Cd3MgSn2O8 (Pm)

This crystal was built from Cd3ZnSn2O8 (Pm; itself made from Cd2SnO4 by substitution) by replacing Zn by Mg.

Method
The geometry is from PBEsol (VASP, 520 eV cutoff) under symmetry constraints. Single-point runs followed with the hybrid PBE0@PBE (GPAW). Values from the machine-learned potential SevenNet-l3i5 follow a separate relaxation.

Computing times, on virtual CPUs of a shared server
Method | k-points | One run
PBEsol (VASP) | 6×10×3 | not given
PBE0@PBE (GPAW) | 3×6×2 | 6.6 min on 8 CPUs
SevenNet-l3i5 | n/a | under 1 s on 1 CPU
One run is the wall time to compute the 14-atom cell from scratch, at fixed geometry with those k-points, plus any analysis of its bands, orbitals and charges, which differs between methods.

Properties
Band gap (eV): PBEsol gives 0.93, PBE0@PBE gives 3.13
Formation energy (eV/atom): PBEsol gives −1.632, SevenNet-l3i5 gives −1.533
Volume per atom (Å³): PBEsol gives 12.26, SevenNet-l3i5 gives 12.76
Bulk modulus (GPa): SevenNet-l3i5 gives 135
Harmonic-mean electron mass (m_e): PBEsol gives 0.176

In PBEsol the gap is direct; the valence edge is mainly O p; the conduction edge is mainly O s, Cd s and Sn s.

Stability
At 0 K, SevenNet-l3i5 finds no imaginary vibration in a supercell of 28 atoms.

Structure
data_Cd3MgSn2O8
_symmetry_space_group_name_H-M 'Pm'
_symmetry_Int_Tables_number 6
_cell_length_a 5.489
_cell_length_b 3.172
_cell_length_c 9.86
_cell_angle_alpha 90
_cell_angle_beta 90.08
_cell_angle_gamma 90
loop_
_atom_site_label
_atom_site_fract_x
_atom_site_fract_y
_atom_site_fract_z
O1 0.1365 0 0.8133
O2 0.8333 0 0.1939
O3 0.6358 0 0.6898
O4 0.38 0 0.2942
O5 0.2616 0.5 0.5322
O6 0.7416 0.5 0.4555
O7 0.2408 0.5 0.0553
O8 0.7547 0.5 0.9714
Mg1 0.561 0.5 0.1783
Cd1 0.0644 0.5 0.3148
Cd2 0.9436 0.5 0.6745
Cd3 0.4445 0.5 0.8266
Sn1 0.9991 0 0.0076
Sn2 0.5033 0 0.4927